Relaxed structures: In2PAs

In In2PAs, every P atom was replaced by Sb or Bi. Each began in the structure of In2PAs, and the atoms and the lattice relaxed within its symmetry.

In2PAs (I-42d), relaxed in r2SCAN (our DFT code):
{"group": "I-42d", "cell": {"a": 6.007, "c": 12.005}, "sites": [["As", "4a", 0, 0, 0], ["In", "8d", 0.2394, 0.75, 0.625], ["P", "4b", 0, 0, 0.5]]}

In2PAs (I-42d), relaxed in LDA (GPAW):
{"group": "I-42d", "cell": {"a": 5.914, "c": 11.819}, "sites": [["As", "4a", 0, 0, 0], ["In", "8d", 0.2391, 0.75, 0.625], ["P", "4b", 0, 0, 0.5]]}

In2SbAs (I-42d), relaxed in LDA (GPAW):
{"group": "I-42d", "cell": {"a": 6.227, "c": 12.396}, "sites": [["As", "4a", 0, 0, 0], ["In", "8d", 0.228, 0.75, 0.125], ["Sb", "4b", 0, 0, 0.5]]}

In2BiAs (I-42d), relaxed in LDA (GPAW):
{"group": "I-42d", "cell": {"a": 6.328, "c": 12.537}, "sites": [["As", "4a", 0, 0, 0], ["Bi", "4b", 0, 0, 0.5], ["In", "8d", 0.2187, 0.75, 0.125]]}
